Crystal record: In2CF2 (R-3m)

This crystal was modelled from Sc2CF2 (C2/m) by replacing Sc by In.

Method
VASP relaxed the cell in r2SCAN+D3(BJ), with PBE PAW potentials (C, F, In_d), a 520 eV cutoff, Gaussian smearing of 0.02 eV. That geometry also served for RPA@r2SCAN (VASP). A copy was also relaxed with rev-vdW-DF2 (VASP).

Computing times, on virtual CPUs of a shared Intel Xeon server
Method | k-points | One run
r2SCAN+D3(BJ) (VASP) | 8×8×8 | 4 min on 1 CPU
rev-vdW-DF2 (VASP) | 8×8×8 | 2.7 min on 1 CPU
r2SCAN+rVV10 (VASP) | 8×8×8 | 7.9 min on 1 CPU
TASK (VASP) | 8×8×8 | 9.9 min on 1 CPU
HSE06+D3(BJ) (VASP) | 5×5×5 | 3.8 min on 16 CPUs
RPA@r2SCAN (VASP) | n/a | 88 min on 16 CPUs
One run is the wall time to compute the 5-atom cell from scratch, at fixed geometry with those k-points, plus any analysis of its bands, orbitals and charges, which differs between methods. The RPA's time for a cell covers about twenty starts of its program, on the primitive cell and several k-meshes, which count as one run.

The formation energy's elemental references include diamond-cubic C. The RPA's numerical error is about 5 meV per atom in a crystal with a clear gap and 15 in one without, or at times three times that, so it doesn't resolve smaller differences.

Structure
The crystal is trigonal (R-3m). Its primitive cell in JSON:
{"lattice_angstrom": [[1.7159, 0.0, 2.9721], [3.4319, -0.0002, 0.0], [-3.4316, 6.9322, -1.9816]], "species": ["C", "F", "F", "In", "In"], "fractional": [[0.0, 0.0, 0.0], [0.567, 0.567, 0.3504], [0.433, 0.433, 0.6496], [0.2166, 0.2166, 0.8249], [0.7834, 0.7834, 0.1751]]}

In has 3 C at 2.32 and 3 F at 2.32 Å.

Stability
At 0 K, the machine-learned potential SevenNet-l3i5+D3(BJ) finds it unstable, with imaginary vibration in a supercell of 80 atoms (down to 58i cm⁻¹).

Properties
Formation energy (eV/atom): r2SCAN+D3(BJ) gives −0.977, rev-vdW-DF2 gives −0.805, RPA@r2SCAN gives −0.870
Volume per atom (Å³): r2SCAN+D3(BJ) gives 14.14, rev-vdW-DF2 gives 14.55

It has no band gap in r2SCAN+D3(BJ). TASK in the program VASP disagrees on the band gap, giving 0.31 eV.